Relaxed structures: MgNbRuIr

One point defect at a time was put into MgNbRuIr: Mg-on-Nb antisite; Ru vacancy. The perfect cell has 32 atoms. Its lattice was held, and the atoms relaxed.

MgNbRuIr (F-43m), relaxed in PBEsol (our DFT code):
{"group": "F-43m", "cell": {"a": 6.215}, "sites": [["Ir", "4c", 0.25, 0.25, 0.25], ["Mg", "4a", 0, 0, 0], ["Nb", "4b", 0, 0, 0.5], ["Ru", "4d", 0.25, 0.25, 0.75]]}

MgNbRuIr (F-43m), relaxed in GAM (VASP):
{"group": "F-43m", "cell": {"a": 6.277}, "sites": [["Ir", "4c", 0.25, 0.25, 0.25], ["Mg", "4a", 0, 0, 0], ["Nb", "4b", 0, 0, 0.5], ["Ru", "4d", 0.25, 0.25, 0.75]]}

A neutral Mg-on-Nb antisite in MgNbRuIr (F-43m), 32-atom cell, relaxed in r2SCAN (our DFT code):
{"group": "F-43m", "cell": {"a": 12.489}, "sites": [["Ir", "16e", 0.123, 0.123, 0.877], ["Ir", "16e", 0.1256, 0.1256, 0.3744], ["Mg", "4a", 0, 0, 0], ["Mg", "4b", 0, 0, 0.5], ["Mg", "4d", 0.25, 0.25, 0.75], ["Mg", "24g", 0.0031, 0.25, 0.75], ["Nb", "4c", 0.25, 0.25, 0.25], ["Nb", "24f", 0, 0, 0.2505], ["Ru", "16e", 0.1232, 0.1232, 0.6232], ["Ru", "16e", 0.1258, 0.1258, 0.1258]]}

A neutral Mg-on-Nb antisite in MgNbRuIr (F-43m), 32-atom cell, relaxed in PBEsol (our DFT code):
{"group": "F-43m", "cell": {"a": 12.429}, "sites": [["Ir", "16e", 0.123, 0.123, 0.877], ["Ir", "16e", 0.1256, 0.1256, 0.3744], ["Mg", "4a", 0, 0, 0], ["Mg", "4b", 0, 0, 0.5], ["Mg", "4d", 0.25, 0.25, 0.75], ["Mg", "24g", 0.0029, 0.25, 0.75], ["Nb", "4c", 0.25, 0.25, 0.25], ["Nb", "24f", 0, 0, 0.2505], ["Ru", "16e", 0.1231, 0.1231, 0.6231], ["Ru", "16e", 0.1257, 0.1257, 0.1257]]}

A neutral Mg-on-Nb antisite in MgNbRuIr (F-43m), 32-atom cell, relaxed in GAM (VASP):
{"group": "F-43m", "cell": {"a": 12.553}, "sites": [["Ir", "16e", 0.1234, 0.1234, 0.8766], ["Ir", "16e", 0.1254, 0.1254, 0.3746], ["Mg", "4a", 0, 0, 0], ["Mg", "4b", 0, 0, 0.5], ["Mg", "4d", 0.25, 0.25, 0.75], ["Mg", "24g", 0.0013, 0.25, 0.75], ["Nb", "4c", 0.25, 0.25, 0.25], ["Nb", "24f", 0, 0, 0.2505], ["Ru", "16e", 0.1237, 0.1237, 0.6237], ["Ru", "16e", 0.1256, 0.1256, 0.1256]]}

A neutral Ru vacancy in MgNbRuIr (F-43m), 32-atom cell, relaxed in r2SCAN (our DFT code):
{"group": "F-43m", "cell": {"a": 12.489}, "sites": [["Ir", "4a", 0, 0, 0], ["Ir", "4b", 0, 0, 0.5], ["Ir", "24g", 0.0006, 0.25, 0.25], ["Mg", "16e", 0.1248, 0.1248, 0.1248], ["Mg", "16e", 0.1293, 0.1293, 0.6293], ["Nb", "16e", 0.1249, 0.1249, 0.3751], ["Nb", "16e", 0.1263, 0.1263, 0.8737], ["Ru", "4c", 0.25, 0.25, 0.25], ["Ru", "24f", 0, 0, 0.2505]]}

A neutral Ru vacancy in MgNbRuIr (F-43m), 32-atom cell, relaxed in PBEsol (our DFT code):
{"group": "F-43m", "cell": {"a": 12.429}, "sites": [["Ir", "4a", 0, 0, 0], ["Ir", "4b", 0, 0, 0.5], ["Ir", "24g", 0.0009, 0.25, 0.25], ["Mg", "16e", 0.1249, 0.1249, 0.1249], ["Mg", "16e", 0.1301, 0.1301, 0.6301], ["Nb", "16e", 0.1248, 0.1248, 0.3752], ["Nb", "16e", 0.1261, 0.1261, 0.8739], ["Ru", "4c", 0.25, 0.25, 0.25], ["Ru", "24f", 0, 0, 0.2505]]}

A neutral Ru vacancy in MgNbRuIr (F-43m), 32-atom cell, relaxed in GAM (VASP):
{"group": "F-43m", "cell": {"a": 12.553}, "sites": [["Ir", "4a", 0, 0, 0], ["Ir", "4b", 0, 0, 0.5], ["Ir", "24g", 0.0011, 0.25, 0.25], ["Mg", "16e", 0.1246, 0.1246, 0.1246], ["Mg", "16e", 0.1271, 0.1271, 0.6271], ["Nb", "16e", 0.1252, 0.1252, 0.3748], ["Nb", "16e", 0.1274, 0.1274, 0.8726], ["Ru", "4c", 0.25, 0.25, 0.25], ["Ru", "24f", 0, 0, 0.2499]]}
